Relaxed structures: CuAl3

In CuAl3, every Al atom was replaced by Co or Sn. Each began in the structure of CuAl3, and the atoms and the lattice relaxed within its symmetry.

CuAl3 (P4/mmm), relaxed in PBEsol (VASP):
{"group": "P4/mmm", "cell": {"a": 2.791, "c": 7.546}, "sites": [["Al", "1d", 0.5, 0.5, 0.5], ["Al", "2g", 0, 0, 0.2222], ["Cu", "1c", 0.5, 0.5, 0]]}

CuAl3 (P4/mmm), relaxed in PBE (GPAW):
{"group": "P4/mmm", "cell": {"a": 2.813, "c": 7.633}, "sites": [["Al", "1d", 0.5, 0.5, 0.5], ["Al", "2g", 0, 0, 0.2248], ["Cu", "1c", 0.5, 0.5, 0]]}

CuCo3 (P4/mmm), spin-polarized, relaxed in PBE (GPAW):
{"group": "P4/mmm", "cell": {"a": 2.506, "c": 7.176}, "sites": [["Co", "1d", 0.5, 0.5, 0.5], ["Co", "2g", 0, 0, 0.2593], ["Cu", "1c", 0.5, 0.5, 0]]}

CuSn3 (P4/mmm), unstable to distortion according to a learned potential, relaxed in PBEsol (VASP):
{"group": "P4/mmm", "cell": {"a": 3.221, "c": 8.548}, "sites": [["Cu", "1c", 0.5, 0.5, 0], ["Sn", "1d", 0.5, 0.5, 0.5], ["Sn", "2g", 0, 0, 0.2006]]}
